Relaxed structures: GaSb

Biaxial strain was applied to GaSb in the (001) plane. Positive strain is tensile. The atoms and the rest of the lattice relaxed, so that the only stress is the imposed one.

GaSb (F-43m), -2.4% biaxial strain in the (001) plane, relaxed in PBEsol (Quantum ESPRESSO):
{"group": "I-4m2", "cell": {"a": 4.218, "c": 6.238}, "sites": [["Ga", "2a", 0, 0, 0], ["Sb", "2c", 0, 0.5, 0.25]]}

GaSb (F-43m), -2.4% biaxial strain in the (001) plane, relaxed in PBE+D3 (VASP):
{"group": "I-4m2", "cell": {"a": 4.258, "c": 6.302}, "sites": [["Ga", "2a", 0, 0, 0], ["Sb", "2c", 0, 0.5, 0.25]]}

GaSb (F-43m), -1.2% biaxial strain in the (001) plane, relaxed in PBEsol (Quantum ESPRESSO):
{"group": "I-4m2", "cell": {"a": 4.27, "c": 6.173}, "sites": [["Ga", "2a", 0, 0, 0], ["Sb", "2c", 0, 0.5, 0.25]]}

GaSb (F-43m), -1.2% biaxial strain in the (001) plane, relaxed in PBE+D3 (VASP):
{"group": "I-4m2", "cell": {"a": 4.31, "c": 6.237}, "sites": [["Ga", "2a", 0, 0, 0], ["Sb", "2c", 0, 0.5, 0.25]]}

GaSb (F-43m), +1.2% biaxial strain in the (001) plane, relaxed in PBEsol (Quantum ESPRESSO):
{"group": "I-4m2", "cell": {"a": 4.373, "c": 6.042}, "sites": [["Ga", "2a", 0, 0, 0], ["Sb", "2d", 0, 0.5, 0.75]]}

GaSb (F-43m), +1.2% biaxial strain in the (001) plane, relaxed in PBE+D3 (VASP):
{"group": "I-4m2", "cell": {"a": 4.415, "c": 6.1}, "sites": [["Ga", "2a", 0, 0, 0], ["Sb", "2c", 0, 0.5, 0.25]]}

GaSb (F-43m), +1.2% biaxial strain in the (001) plane, relaxed in LAK (VASP):
{"group": "I-4m2", "cell": {"a": 4.477, "c": 6.204}, "sites": [["Ga", "2a", 0, 0, 0], ["Sb", "2c", 0, 0.5, 0.25]]}

GaSb (F-43m), +2.4% biaxial strain in the (001) plane, relaxed in PBEsol (Quantum ESPRESSO):
{"group": "I-4m2", "cell": {"a": 4.425, "c": 5.974}, "sites": [["Ga", "2a", 0, 0, 0], ["Sb", "2c", 0, 0.5, 0.25]]}

GaSb (F-43m), +2.4% biaxial strain in the (001) plane, relaxed in PBE+D3 (VASP):
{"group": "I-4m2", "cell": {"a": 4.467, "c": 6.031}, "sites": [["Ga", "2a", 0, 0, 0], ["Sb", "2c", 0, 0.5, 0.25]]}

GaSb (F-43m), +2.4% biaxial strain in the (001) plane, other dimensions held, relaxed in PBEsol (Quantum ESPRESSO):
{"group": "I-4m2", "cell": {"a": 4.425, "c": 6.111}, "sites": [["Ga", "2a", 0, 0, 0], ["Sb", "2c", 0, 0.5, 0.25]]}

GaSb (F-43m), +2.4% biaxial strain in the (001) plane, other dimensions held, relaxed in PBE+D3 (VASP):
{"group": "I-4m2", "cell": {"a": 4.467, "c": 6.169}, "sites": [["Ga", "2a", 0, 0, 0], ["Sb", "2c", 0, 0.5, 0.25]]}
